Relaxed structures: BaO

In BaO, every Ba atom was replaced by Be or Pb. Each began in the structure of BaO, and the atoms and the lattice relaxed within its symmetry.

PbO (Fm-3m), held on the lattice of BaO, relaxed in PBEsol (our DFT code):
{"group": "Fm-3m", "cell": {"a": 5.49}, "sites": [["O", "4b", 0, 0, 0.5], ["Pb", "4a", 0, 0, 0]]}

PbO (Fm-3m), held on the lattice of BaO, relaxed in LDA (GPAW):
{"group": "Fm-3m", "cell": {"a": 5.465}, "sites": [["O", "4b", 0, 0, 0.5], ["Pb", "4a", 0, 0, 0]]}
